Relaxed structures: Ba3CdF8

One point defect at a time was put into Ba3CdF8: F vacancy (site 6 of 8); Ba vacancy (site 1 of 3). The perfect cell has 24 atoms. Its lattice was held, and the atoms relaxed.

A neutral F vacancy (site 6 of 8) in Ba3CdF8 (Pm), 24-atom cell, spin-polarized, relaxed in PBEsol (Quantum ESPRESSO):
23
Lattice="6.6194 -3.9801 0.2014 -6.6194 -3.9801 -0.2014 -0.238 -3.9801 -7.5374" pbc="T T T"
F -1.041 -9.95 -6.998
Ba 1.456 -9.95 -6.624
Ba 1.551 -5.97 -6.638
F -3.284 -8 -6.182
F 3.335 -7.92 -5.981
F -0.196 -7.695 -5.527
F -0.196 -4.245 -5.527
Ba -2.016 -5.97 -4.641
Ba 4.716 -5.97 -4.417
F -4.726 -5.97 -4.262
F 2.052 -5.97 -4.043
F -2.789 -7.982 -3.219
F -2.789 -3.959 -3.219
Cd 1.481 -7.936 -3.02
Cd 1.481 -4.004 -3.02
F -0.402 -5.97 -2.6
F -0.43 -1.99 -2.448
F -3.153 -5.97 -1.175
Ba -1.506 -4.05 -0.969
F -5.438 -3.969 -0.972
F 1.181 -3.991 -0.77
Ba 5.113 -3.91 -0.767
F 3.759 -5.97 -0.451

A neutral Ba vacancy (site 1 of 3) in Ba3CdF8 (Pm), 24-atom cell, spin-polarized, relaxed in PBEsol (Quantum ESPRESSO):
23
Lattice="6.6194 -3.9801 0.2014 -6.6194 -3.9801 -0.2014 -0.238 -3.9801 -7.5374" pbc="T T T"
F -0.842 -9.95 -7.097
F -1.07 -5.97 -6.981
Ba 1.487 -5.97 -6.643
F -3.065 -8.2 -6.167
F 3.554 -7.721 -5.966
F -0.041 -7.729 -4.72
Ba -2.169 -5.97 -4.688
F -0.041 -4.212 -4.72
Ba 4.952 -5.97 -4.527
F -4.764 -5.97 -4.065
F 2.135 -5.97 -4.076
F -2.861 -3.92 -3.267
Cd 1.484 -7.865 -3.126
Cd 1.484 -4.076 -3.126
F 3.759 -4.04 -3.066
F -0.389 -5.97 -2.533
F -0.563 -1.99 -2.45
F -3.182 -5.97 -1.195
F 3.324 -5.97 -1.152
F -5.53 -4.213 -1.245
Ba -1.559 -3.992 -0.958
F 1.09 -3.747 -1.044
Ba 5.06 -3.968 -0.757
